Relaxed structures: AgIn2SbTe2

Films of AgIn2SbTe2 were cut with (010), (100) or (110) faces. Each has the bulk's composition, and bare surfaces. Indices refer to the conventional cell of the ordered crystal (Cmc21). The in-plane lattice was held at the bulk's, and all atoms relaxed.

AgIn2SbTe2 (Cmc21), relaxed in HSE06:
{"group": "Cmc2_1", "cell": {"a": 13.848, "b": 7.958, "c": 7.606}, "sites": [["Ag", "4a", 0, 0.1746, 0.5013], ["In", "8b", 0.1549, 0.3228, 0.015], ["Sb", "4a", 0, 0.1441, 0.1448], ["Te", "8b", 0.169, 0.3359, 0.6344]]}

AgIn2SbTe2 (Cmc21), relaxed in PBEsol:
{"group": "Cmc2_1", "cell": {"a": 13.695, "b": 7.88, "c": 7.537}, "sites": [["Ag", "4a", 0, 0.1795, 0.5018], ["In", "8b", 0.1541, 0.3201, 0.0148], ["Sb", "4a", 0, 0.1352, 0.149], ["Te", "8b", 0.1664, 0.3353, 0.6323]]}

AgIn2SbTe2 (Cmc21), relaxed in r2SCAN:
{"group": "Cmc2_1", "cell": {"a": 13.825, "b": 7.953, "c": 7.616}, "sites": [["Ag", "4a", 0, 0.1742, 0.5006], ["In", "8b", 0.1547, 0.3218, 0.015], ["Sb", "4a", 0, 0.1417, 0.1464], ["Te", "8b", 0.1679, 0.3356, 0.6341]]}

The (010) surface of AgIn2SbTe2 (Cmc21), 11.8 Å film, relaxed in HSE06:
36
Lattice="13.8467 0 0 0 7.6061 0 0 0 22.6905" pbc="T T F"
Sb 0 6.742 6.315
Te 4.522 6.584 6.495
Te 9.324 6.584 6.495
Ag 0 4.244 7.356
In 4.812 4.047 7.459
In 9.034 4.047 7.459
Ag 6.923 7.267 7.836
In 2.174 7.333 7.917
In 11.673 7.333 7.917
Sb 6.923 2.434 8.076
Te 2.324 2.752 8.08
Te 11.522 2.752 8.08
Sb 6.923 6.436 10.459
Ag 6.923 3.693 10.568
Te 2.31 6.523 10.687
Te 11.537 6.523 10.687
In 2.145 3.615 10.81
In 11.702 3.615 10.81
In 4.778 7.418 11.88
In 9.068 7.418 11.88
Te 4.614 2.719 12.004
Te 9.233 2.719 12.004
Ag 0 7.496 12.122
Sb 0 2.633 12.231
Sb 0 6.237 14.615
Te 4.599 6.555 14.611
Te 9.248 6.555 14.611
In 4.749 3.53 14.773
In 9.098 3.53 14.773
Ag 0 3.464 14.855
In 2.111 0.244 15.231
In 11.736 0.244 15.231
Ag 6.923 0.441 15.334
Te 2.401 2.781 16.196
Te 11.446 2.781 16.196
Sb 6.923 2.939 16.375

The (010) surface of AgIn2SbTe2 (Cmc21), 11.8 Å film, relaxed in PBEsol:
36
Lattice="13.6946 0 0 0 7.5374 0 0 0 22.6905" pbc="T T F"
Sb 0 6.665 6.358
Te 4.482 6.53 6.54
Te 9.212 6.53 6.54
Ag 0 4.246 7.476
In 4.78 4.004 7.56
In 8.915 4.004 7.56
Ag 6.847 7.134 7.823
In 2.145 7.281 7.981
In 11.549 7.281 7.981
Sb 6.847 2.313 8.138
Te 2.252 2.744 8.095
Te 11.442 2.744 8.095
Sb 6.847 6.368 10.412
Ag 6.847 3.669 10.519
Te 2.234 6.494 10.74
Te 11.46 6.494 10.74
In 2.116 3.594 10.82
In 11.579 3.594 10.82
In 4.731 7.363 11.87
In 8.963 7.363 11.87
Te 4.613 2.725 11.951
Te 9.082 2.725 11.951
Ag 0 7.437 12.172
Sb 0 2.6 12.279
Sb 0 6.081 14.553
Te 4.595 6.513 14.595
Te 9.1 6.513 14.595
In 4.702 3.512 14.71
In 8.993 3.512 14.71
Ag 0 3.365 14.868
In 2.068 0.236 15.131
In 11.627 0.236 15.131
Ag 6.847 0.477 15.214
Te 2.365 2.762 16.151
Te 11.329 2.762 16.151
Sb 6.847 2.896 16.333

The (010) surface of AgIn2SbTe2 (Cmc21), 11.8 Å film, relaxed in r2SCAN:
36
Lattice="13.8244 0 0 0 7.6157 0 0 0 22.6905" pbc="T T F"
Sb 0 6.748 6.329
Te 4.524 6.605 6.512
Te 9.301 6.605 6.512
Ag 0 4.289 7.417
In 4.81 4.057 7.481
In 9.014 4.057 7.481
Ag 6.912 7.24 7.875
In 2.168 7.352 7.939
In 11.657 7.352 7.939
Sb 6.912 2.398 8.028
Te 2.306 2.761 8.066
Te 11.518 2.761 8.066
Ag 6.912 3.687 10.482
Sb 6.912 6.421 10.472
Te 2.282 6.535 10.714
Te 11.542 6.535 10.714
In 2.144 3.62 10.804
In 11.681 3.62 10.804
In 4.768 7.428 11.886
In 9.056 7.428 11.886
Te 4.63 2.727 11.977
Te 9.194 2.727 11.977
Sb 0 2.613 12.219
Ag 0 7.495 12.209
Te 4.606 6.569 14.625
Te 9.219 6.569 14.625
Sb 0 6.205 14.662
Ag 0 3.432 14.815
In 4.745 3.544 14.752
In 9.08 3.544 14.752
In 2.102 0.249 15.209
In 11.722 0.249 15.209
Ag 6.912 0.481 15.274
Te 2.389 2.797 16.178
Te 11.436 2.797 16.178
Sb 6.912 2.94 16.362

The (100) surface of AgIn2SbTe2 (Cmc21), 13.7 Å film, relaxed in HSE06:
24
Lattice="7.6061 0 0 0 7.9579 0 0 0 24.4051" pbc="T T F"
Te 6.549 1.307 6.192
Te 2.746 6.651 6.192
In 3.978 0.951 7.202
In 0.175 7.007 7.202
Ag 7.583 2.502 8.549
Ag 3.78 5.455 8.549
Sb 2.688 2.858 8.728
Sb 6.491 5.099 8.728
Te 6.487 1.283 10.994
In 3.558 1.476 10.967
In 7.361 6.482 10.967
Te 2.684 6.675 10.994
In 7.361 2.503 13.438
Te 2.684 2.696 13.411
Te 6.487 5.262 13.411
In 3.558 5.455 13.438
Sb 6.491 1.12 15.677
Sb 2.688 6.837 15.677
Ag 3.78 1.476 15.856
Ag 7.583 6.481 15.856
In 0.175 3.028 17.203
In 3.978 4.93 17.203
Te 2.746 2.672 18.213
Te 6.549 5.286 18.213

The (100) surface of AgIn2SbTe2 (Cmc21), 13.7 Å film, relaxed in PBEsol:
24
Lattice="7.5374 0 0 0 7.8805 0 0 0 24.4051" pbc="T T F"
Te 6.505 1.305 6.282
Te 2.736 6.576 6.282
In 3.956 0.936 7.347
In 0.187 6.944 7.347
Ag 7.517 2.421 8.61
Ag 3.748 5.46 8.61
Sb 2.632 2.917 8.768
Sb 6.4 4.964 8.768
Te 6.437 1.267 10.954
In 3.517 1.493 10.982
In 7.286 6.388 10.982
Te 2.668 6.613 10.954
In 7.286 2.447 13.423
In 3.517 5.433 13.423
Te 2.668 2.673 13.451
Te 6.437 5.208 13.451
Sb 6.4 1.023 15.637
Sb 2.632 6.857 15.637
Ag 3.748 1.52 15.795
Ag 7.517 6.361 15.795
In 0.187 3.004 17.058
In 3.956 4.876 17.058
Te 2.736 2.636 18.123
Te 6.505 5.245 18.123

The (100) surface of AgIn2SbTe2 (Cmc21), 13.7 Å film, relaxed in r2SCAN:
24
Lattice="7.6157 0 0 0 7.9538 0 0 0 24.4051" pbc="T T F"
Te 6.561 1.312 6.208
Te 2.753 6.641 6.208
In 3.988 0.946 7.238
In 0.181 7.008 7.238
Ag 7.604 2.487 8.562
Ag 3.796 5.467 8.562
Sb 2.681 2.885 8.727
Sb 6.489 5.069 8.727
Te 6.492 1.28 10.977
In 3.555 1.49 10.967
In 7.363 6.464 10.967
Te 2.684 6.674 10.977
In 7.363 2.487 13.438
Te 2.684 2.697 13.428
Te 6.492 5.257 13.428
In 3.555 5.467 13.438
Sb 6.489 1.092 15.678
Sb 2.681 6.862 15.678
Ag 3.796 1.49 15.843
Ag 7.604 6.464 15.843
In 0.181 3.031 17.167
In 3.988 4.923 17.167
Te 2.753 2.665 18.197
Te 6.561 5.289 18.197

The (110) surface of AgIn2SbTe2 (Cmc21), 13.7 Å film, relaxed in HSE06:
24
Lattice="7.6061 0 0 0 7.9853 0 0 0 24.8143" pbc="T T F"
Sb 6.566 0.552 6.392
Te 2.76 3.554 6.6
Ag 4.069 1.173 7.256
In 0.172 2.846 7.261
In 7.424 7.422 8.779
Te 6.476 4.713 8.939
Te 2.726 7.319 8.985
In 3.555 4.516 9.108
Ag 7.555 3.272 11.142
Te 6.518 0.614 11.245
In 3.611 0.841 11.262
Sb 2.647 3.419 11.465
Sb 6.45 4.527 13.349
In 7.414 7.105 13.553
Te 2.715 7.332 13.569
Ag 3.752 4.674 13.672
In 7.358 3.43 15.706
Te 6.53 0.628 15.829
Te 2.673 3.233 15.875
In 3.62 0.524 16.036
In 3.975 5.1 17.553
Ag 0.266 6.773 17.558
Te 6.563 4.392 18.214
Sb 2.763 7.394 18.422

The (110) surface of AgIn2SbTe2 (Cmc21), 13.7 Å film, relaxed in PBEsol:
24
Lattice="7.5374 0 0 0 7.9001 0 0 0 24.8143" pbc="T T F"
Sb 6.467 0.567 6.466
Te 2.758 3.507 6.698
Ag 4.05 1.21 7.399
In 0.18 2.804 7.395
In 7.372 7.389 8.841
Te 6.399 4.702 8.992
Te 2.725 7.264 8.987
In 3.512 4.464 9.211
Ag 7.491 3.247 11.061
Te 6.475 0.672 11.282
In 3.581 0.849 11.269
Sb 2.581 3.408 11.574
Sb 6.35 4.454 13.24
In 7.349 7.012 13.545
Te 2.706 7.189 13.532
Ag 3.722 4.614 13.753
In 7.281 3.397 15.604
Te 6.493 0.597 15.828
Te 2.63 3.159 15.822
In 3.603 0.472 15.973
In 3.949 5.057 17.419
Ag 0.281 6.651 17.416
Te 6.527 4.354 18.116
Sb 2.698 7.294 18.348

The (110) surface of AgIn2SbTe2 (Cmc21), 13.7 Å film, relaxed in r2SCAN:
24
Lattice="7.6157 0 0 0 7.9746 0 0 0 24.8143" pbc="T T F"
Sb 6.552 0.559 6.406
Te 2.767 3.542 6.61
Ag 4.095 1.199 7.318
In 0.173 2.838 7.28
In 7.433 7.423 8.788
Te 6.478 4.711 8.951
Te 2.731 7.316 8.978
In 3.557 4.507 9.125
Ag 7.576 3.275 11.127
Te 6.529 0.634 11.254
In 3.617 0.846 11.261
Sb 2.638 3.424 11.491
Sb 6.446 4.512 13.323
In 7.424 7.09 13.553
Te 2.721 7.302 13.561
Ag 3.768 4.661 13.687
In 7.365 3.429 15.689
Te 6.539 0.619 15.836
Te 2.67 3.225 15.863
In 3.625 0.513 16.026
In 3.98 5.097 17.534
Ag 0.287 6.736 17.496
Te 6.575 4.394 18.204
Sb 2.744 7.377 18.409
